ZrTiCo2Si2 (Imma)

This crystal was built from ZrCoSi (P4/nmm) by replacing 50% of the Zr by Ti in an ordered pattern.

We optimised the atoms and lattice with plane-wave r2SCAN in our DFT code, keeping the symmetry. For comparison we relaxed it with the hybrid HSE06 (our DFT code) and PBEsol (our DFT code).

Computing times, on virtual CPUs of a shared AMD EPYC server
Method | k-points | One run
r2SCAN (our DFT code) | 6×6×6 | 90 s on 1 CPU
r2SCAN (VASP) | 6×6×6 | not given
PBEsol (our DFT code) | 6×6×6 | 57 s on 1 CPU
OFR2 (VASP) | 6×6×6 | not given
SCAN (VASP) | 6×6×6 | not given
HSE06 (our DFT code) | 6×6×6 | 2.1 min on 6 CPUs
HSE12s (our DFT code) | 6×6×6 | 1.7 min on 6 CPUs
PBEsol+DMFT (w2dynamics) | 8×8×8 | not given
One run is the wall time to compute the 12-atom cell from scratch, at fixed geometry with those k-points, plus any analysis of its bands, orbitals and charges, which differs between methods. DMFT's k-points and times are for primitive cells, which can have fewer atoms, and one run covers its bands and all the iterations of its loop.

The properties listed below are for a state with no moment on Co. HSE06 tends to make a metal's bands too wide and its moments too large, so a GGA is often nearer to measurement. The density of states is a broadened average over interpolated bands, and can be 20% or more from the value at the Fermi level itself.

Formation energy (eV/atom): r2SCAN gives −0.738, HSE06 gives −0.661, PBEsol gives −0.846
Volume per atom (Å³): r2SCAN gives 14.07, HSE06 gives 13.90, PBEsol gives 13.85
Bulk modulus (GPa): HSE06 gives 183, PBEsol gives 177
Density of states within 0.4 eV of E_F (states/eV per atom): r2SCAN gives 0.64, HSE06 gives 0.45, PBEsol gives 0.74

It has no band gap in r2SCAN, and the states at the Fermi level are mainly Co d and Ti d. It has none in HSE06 or HSE12s either. Dynamical mean-field theory (PBEsol+DMFT in w2dynamics; U = 7.3 eV and J = 0.88 eV on Co d; U = 3.7 eV and J = 0.57 eV on Ti d) describes the paramagnet at 600 K. Such results depend on U and J. The paramagnet is a Fermi liquid. It has a mass enhancement of 1.2 and no large unscreened d moment.

At 0 K, r2SCAN finds no imaginary vibration at the zone centre. Its r2SCAN energy of mixing from ZrCoSi and TiCoSi in the P4/nmm structure is +25 meV/atom.

The crystal is orthorhombic (Imma). Its primitive cell in fractional coordinates:
a, b, c = 5.197, 5.194, 7.253 Å; α, β, γ = 110.98°, 110.99°, 90°
Si 0.1376 0.1376 0.7752
Si 0.6409 0.6409 0.7818
Si 0.3624 0.8624 0.2248
Si 0.8591 0.3591 0.2182
Co 0.9988 0 0
Co 0.5012 0.5 0
Co 0.9988 0.5 0
Co 0.5012 0 0
Ti 0.9102 0.9102 0.3204
Ti 0.5898 0.0898 0.6796
Zr 0.4177 0.4177 0.3354
Zr 0.0823 0.5823 0.6646